Orthorhombic Hf3V2In from first principles

This crystal was built from Hf3Ti2In (Cmmm) by replacing Ti by V.

Method
r2SCAN: meta-GGA DFT, gave the structure
HSE06: hybrid DFT, relaxed for itself
PBEsol: plane-wave DFT, relaxed for itself

Computing times, on virtual CPUs of a shared AMD EPYC server
Method | k-points | One run
r2SCAN | 9×9×8 | 1.7 min on 2 CPUs
PBEsol | 9×9×8 | 98 s on 1 CPU
r2SCAN+rVV10 | 9×9×8 | 57 s on 2 CPUs
HSE06 | 7×7×7 | 53 s on 12 CPUs
HISS | 7×7×7 | 2.2 min on 12 CPUs
PBEsol+DMFT (w2dynamics) | 10×8×8 | not given
One run is the wall time to compute the 6-atom cell from scratch, at fixed geometry with those k-points, plus any analysis of its bands, orbitals and charges, which differs between methods. DMFT's k-points and times are for primitive cells, which can have fewer atoms, and one run covers its bands and all the iterations of its loop.

The cell's proportions changed by 32% as it relaxed. r2SCAN tends to overstate a metal's moments. HSE06 tends to make a metal's bands too wide and its moments too large, so a GGA is often nearer to measurement. The density of states is a broadened average over interpolated bands, and can be 20% or more from the value at the Fermi level itself. Bulk Hf3V2In was computed with parallel spins. At its relaxed geometry under PBEsol, the lower of two antiparallel starts ends within 15 meV per magnetic atom, so the true order is left open. That test may not hold for r2SCAN, which finds much larger moments.

Structure
The crystal is orthorhombic (Cmmm). Its primitive cell in POSCAR format:
Hf3V2In
1.0
2.4142 -7.155 0
2.4142 7.155 0
0 0 3.4155
V In Hf
2 1 3
Direct
0.8353 0.1647 0.5
0.1647 0.8353 0.5
0.5 0.5 0.5
0 0 0
0.6755 0.3245 0
0.3245 0.6755 0

Properties
Property | Method and value
Formation energy (eV/atom) | r2SCAN gives −0.101, HSE06 gives −0.264, PBEsol gives 0.062
Spin moment per atom (μB) | r2SCAN gives 0.82, HSE06 gives 0.83, PBEsol gives 0.50
Volume per atom (Å³) | r2SCAN gives 19.67, HSE06 gives 19.90, PBEsol gives 18.60
Bulk modulus (GPa) | PBEsol gives 117
Density of states at E_F (states/eV per atom) | r2SCAN gives 0.49, HSE06 gives 0.27, PBEsol gives 1.25
Shear modulus (GPa) | PBEsol gives 34

It has no band gap in r2SCAN, and the states at the Fermi level are mainly Hf d and V d. It has none in HSE06 or HISS either. Dynamical mean-field theory (PBEsol+DMFT in w2dynamics; U = 4.9 eV and J = 0.64 eV on V d) describes the paramagnet at 600 K. Such results depend on U and J. The paramagnet is a bad metal, in which d electrons of V scatter too strongly to form quasiparticles, so it has no mass enhancement. It has unscreened d moments of up to 1.9 μB.

Stability
At 0 K, r2SCAN finds no imaginary vibration at the zone centre.